Hexagonal Ag6CSe from first principles

The starting structure is that of Li3Sb (P6_3/mmc), with Sb replaced by equal parts of C and Se and Li replaced by Ag in one ordered arrangement.

The geometry is from PBE (GPAW, 500 eV cutoff) under symmetry constraints. Values from the machine-learned potential PET-OMAD-S follow a separate relaxation.

Computing times, on virtual CPUs of a shared server
Method | k-points | One run
PBE (GPAW) | 9×9×4 | 2 min on 2 CPUs
LAK (VASP) | 9×9×4 | not given
PET-OMAD-S | n/a | under 1 s on 1 CPU
One run is the wall time to compute the 8-atom cell from scratch, at fixed geometry with those k-points, plus any analysis of its bands, orbitals and charges, which differs between methods.

A machine-learned potential finds that this structure, once disturbed, distorts and gains at least 206 meV per atom. The density of states is a broadened average over interpolated bands, and can be 20% or more from the value at the Fermi level itself. The formation energy's elemental references include diamond-cubic C.

The crystal is hexagonal (P-6m2). Its primitive cell in extended XYZ format, in Å:
8
Lattice="4.5685 0 0 -2.2843 3.9565 0 0 0 8.1087" pbc="T T T"
C 0 2.638 0
Se 2.284 1.319 4.054
Ag 0 2.638 5.909
Ag 2.284 1.319 1.338
Ag 0 0 0
Ag 0 0 4.054
Ag 0 2.638 2.2
Ag 2.284 1.319 6.771

Method | Formation energy (eV/atom) | Volume per atom (Å³) | Density of states at E_F (states/eV per atom)
PBE | 0.644 | 18.32 | 0.28
PET-OMAD-S | 0.681 | 17.09 | n/a

It has no band gap in PBE.

At 0 K, PET-OMAD-S finds it unstable, with imaginary vibration at the zone centre (down to 220i cm⁻¹). In PBE it is unstable against its elements.